Relaxed structures: ZnGeN2

In ZnGeN2, every Ge atom was replaced by Si or Sn. Each began in the structure of ZnGeN2, and the atoms and the lattice relaxed within its symmetry.

ZnGeN2 (R-3m), relaxed in LDA (GPAW):
{"group": "R-3m", "cell": {"a": 2.929, "c": 14.864}, "sites": [["Ge", "3b", 0, 0, 0.5], ["N", "6c", 0, 0, 0.2408], ["Zn", "3a", 0, 0, 0]]}

ZnSiN2 (R-3m), relaxed in LDA (GPAW):
{"group": "R-3m", "cell": {"a": 2.801, "c": 14.696}, "sites": [["N", "6c", 0, 0, 0.2354], ["Si", "3b", 0, 0, 0.5], ["Zn", "3a", 0, 0, 0]]}

ZnSnN2 (R-3m), unstable to distortion according to a learned potential, relaxed in PBEsol (VASP):
{"group": "R-3m", "cell": {"a": 3.167, "c": 15.426}, "sites": [["N", "6c", 0, 0, 0.2472], ["Sn", "3b", 0, 0, 0.5], ["Zn", "3a", 0, 0, 0]]}

ZnSnN2 (R-3m), unstable to distortion according to a learned potential, relaxed in LDA (GPAW):
{"group": "R-3m", "cell": {"a": 3.13, "c": 15.205}, "sites": [["N", "6c", 0, 0, 0.2475], ["Sn", "3b", 0, 0, 0.5], ["Zn", "3a", 0, 0, 0]]}

ZnSnN2 (R-3m), held on the lattice of ZnGeN2, relaxed in PBEsol (VASP):
{"group": "R-3m", "cell": {"a": 2.957, "c": 15.072}, "sites": [["N", "6c", 0, 0, 0.2496], ["Sn", "3b", 0, 0, 0.5], ["Zn", "3a", 0, 0, 0]]}

ZnSnN2 (R-3m), held on the lattice of ZnGeN2, relaxed in LDA (GPAW):
{"group": "R-3m", "cell": {"a": 2.929, "c": 14.864}, "sites": [["N", "6c", 0, 0, 0.2498], ["Sn", "3b", 0, 0, 0.5], ["Zn", "3a", 0, 0, 0]]}
